MgLa2CoAg (P4/mmm)

The starting structure is a calculated one from the Alexandria database (agm001620549).

How was it computed?
r2SCAN: meta-GGA DFT (VASP), gave the structure
HSE06: hybrid DFT (VASP), at the r2SCAN geometry
PBEsol: plane-wave DFT (VASP), relaxed for itself
MACE-MPA-0: machine-learned potential, relaxed for itself

Computing times, on virtual CPUs of a shared Intel Xeon server
Method | k-points | One run
r2SCAN (VASP) | 7×7×7 | not given
PBEsol (VASP) | 7×7×7 | not given
SCAN (VASP) | 7×7×7 | not given
mBEEF (VASP) | 7×7×7 | not given
HSE06 (VASP) | 6×6×6 | not given
MACE-MPA-0 | n/a | under 1 s on 1 CPU
PBEsol+DMFT (w2dynamics) | 8×8×8 | 6 min on 8 CPUs
One run is the wall time to compute the 5-atom cell from scratch, at fixed geometry with those k-points, plus any analysis of its bands, orbitals and charges, which differs between methods. HSE06 (VASP) takes its exact exchange from every second k-point along each axis. DMFT's k-points and times are for primitive cells, which can have fewer atoms, and one run covers its bands and all the iterations of its loop.

A machine-learned potential finds that this structure, once disturbed, distorts and gains at least 29 meV per atom. The properties listed below are for a state with no moment on Co. HSE06 tends to make a metal's bands too wide and its moments too large, so a GGA is often nearer to measurement. The density of states is a broadened average over interpolated bands, and can be 20% or more from the value at the Fermi level itself.

Where are the atoms?
The crystal is tetragonal (P4/mmm). Its primitive cell in POSCAR format:
MgLa2CoAg
1.0
5.1646 0 0
0 5.1646 0
0 0 4.9865
Mg Co Ag La
1 1 1 2
Direct
0 0 0
0 0 0.5
0.5 0.5 0
0 0.5 0.5
0.5 0 0.5

What does the calculation predict?
Property | r2SCAN | HSE06 | PBEsol | MACE-MPA-0
Formation energy (eV/atom) | −0.086 | n/a | −0.092 | −0.109
Volume per atom (Å³) | 26.60 | n/a | 25.63 | 27.40
Bulk modulus (GPa) | n/a | n/a | n/a | 38
Density of states at E_F (states/eV per atom) | 0.60 | 0.42 | 0.65 | n/a

It has no band gap in r2SCAN. It has none in HSE06 either. r2SCAN in the program GPAW has no result, as it didn't converge within the allowed steps. PBEsol in the program GPAW has no result, as it didn't converge within the allowed steps. Dynamical mean-field theory (PBEsol+DMFT in w2dynamics; U = 7.3 eV and J = 0.88 eV on Co d; no 4f states) describes the paramagnet at 600 K. Such results depend on U and J. The paramagnet is a Fermi liquid. It has a mass enhancement of 1.1 and no large unscreened d moment.

What is known of its stability?
At 0 K, MACE-MPA-0 finds it unstable, with imaginary vibration in a supercell of 40 atoms (down to 49i cm⁻¹).